Crystal record: Sr2Cu2PAs (P-6m2)

Sr2Cu2PAs was built from Sr2Au2PAs (P-6m2) by replacing Au by Cu.

r2SCAN: meta-GGA DFT, gave the structure
PBEsol: plane-wave DFT, relaxed for itself
PET-OMat-S: machine-learned potential, relaxed for itself

Computing times, on virtual CPUs of a shared AMD EPYC server
Method | k-points | One run
r2SCAN | 11×11×5 | 84 s on 1 CPU
PBEsol | 11×11×5 | 54 s on 1 CPU
HSE06 | 10×10×5 | 38 s on 8 CPUs
HSE12+SOC | 10×10×5 | 3.3 min on 16 CPUs
PET-OMat-S | n/a | under 1 s on 1 CPU
One run is the wall time to compute the 6-atom cell from scratch, at fixed geometry with those k-points, plus any analysis of its bands, orbitals and charges, which differs between methods.

The formation energy's elemental references include orthorhombic P. The density of states is a broadened average over interpolated bands, and can be 20% or more from the value at the Fermi level itself.

Hexagonal, P-6m2 (No. 187), with a = 4.178 Å, c = 8.538 Å
P 1e (2/3, 1/3, 0)
As 1d (1/3, 2/3, 1/2)
Sr 2g (0, 0, 0.246)
Cu 1c (1/3, 2/3, 0), 1f (2/3, 1/3, 1/2)

At 0 K, r2SCAN finds no imaginary vibration at the zone centre.

Property | r2SCAN | PBEsol | PET-OMat-S
Formation energy (eV/atom) | −0.950 | −0.829 | −0.808
Volume per atom (Å³) | 21.51 | 20.86 | 21.87
Bulk modulus (GPa) | n/a | 69 | 60
Density of states at E_F (states/eV per atom) | 0.06 | 0.13 | n/a
Shear modulus (GPa) | n/a | 47 | 40
Debye temperature from elasticity (K) | n/a | 351 | 330
Highest phonon at Γ (cm⁻¹) | 234 | 249 | 217

It has no band gap in r2SCAN. r2SCAN+SOC in a DFT program has no result, as its electronic state failed the program's own checks.